ZrPtZn2 (Cmcm)

ZrPtZn2 was built from ZrPtPd2 (Cmcm) by replacing Pd by Zn.

How was it computed?
We optimised the atoms and lattice with plane-wave PBEsol in our DFT code, keeping the symmetry. For comparison we relaxed it with the machine-learned potential MACE-MPA-0.

Computing times, on virtual CPUs of a shared AMD EPYC server
Method | k-points | One run
PBEsol (our DFT code) | 8×8×8 | 60 s on 1 CPU
rSCAN (VASP) | 8×8×8 | not given
HSE06 (our DFT code) | 7×7×7 | 50 s on 8 CPUs
HISS (our DFT code) | 7×7×7 | 50 s on 8 CPUs
MACE-MPA-0 | n/a | under 1 s on 1 CPU
One run is the wall time to compute the 8-atom cell from scratch, at fixed geometry with those k-points, plus any analysis of its bands, orbitals and charges, which differs between methods.

The resistivity is only the part that phonons cause in a perfect, ordered crystal, by the Boltzmann equation with harmonic phonons and no thermal expansion. In tests, half of 74 compounds measured 1.1 to 2 times r2SCAN's value, or 1.2 to 2.1 times PBEsol's, in part from their defects. A quarter measured more, carbides often several times as much, and a few about a third less than was computed. Spin-orbit coupling is left out, and can matter with Pt: in tests with Ta, W, Re, Ir and Pt, leaving it out put the resistivity 4 to 36% low. The mean over directions is the inverse of the mean conductivity, and is near a polycrystal's value.

Where are the atoms?
data_ZrPtZn2
_symmetry_space_group_name_H-M 'Cmcm'
_symmetry_Int_Tables_number 63
_cell_length_a 5.601
_cell_length_b 10.887
_cell_length_c 4.224
_cell_angle_alpha 90
_cell_angle_beta 90
_cell_angle_gamma 90
loop_
_atom_site_label
_atom_site_fract_x
_atom_site_fract_y
_atom_site_fract_z
Zr1 0 0.2058 0.75
Zn1 0.2361 0.0631 0.25
Pt1 0 0.3594 0.25

What does the calculation predict?
Method | Formation energy (eV/atom) | Volume per atom (Å³) | Resistivity from phonons at 300 K (mean over directions), in μΩ cm | Bulk modulus (GPa)
PBEsol | −0.646 | 16.10 | 35.5 | 142
MACE-MPA-0 | −0.618 | 17.03 | n/a | 116

It has no band gap in PBEsol. It has none in HSE06 or HISS either.

What is known of its stability?
At 0 K, PBEsol finds no imaginary vibration in a supercell of 96 atoms.